Relaxed structures: AuSbP2O7

In AuSbP2O7, every Sb atom was replaced by As or Bi. Each began in the structure of AuSbP2O7, and the atoms and the lattice relaxed within its symmetry.

AuAsP2O7 (C2), held on the lattice of AuSbP2O7, relaxed in PBEsol (VASP):
{"group": "C2", "cell": {"a": 6.857, "b": 9.419, "c": 4.704, "beta": 102.82}, "sites": [["As", "2a", 0, 0.1483, 0], ["Au", "2a", 0, 0.773, 0], ["O", "2b", 0, 0.5626, 0.5], ["O", "4c", 0.1383, 0.0065, 0.2535], ["O", "4c", 0.1959, 0.3629, 0.3044], ["O", "4c", 0.2338, 0.1309, 0.7548], ["P", "4c", 0.2097, 0.5077, 0.4334]]}
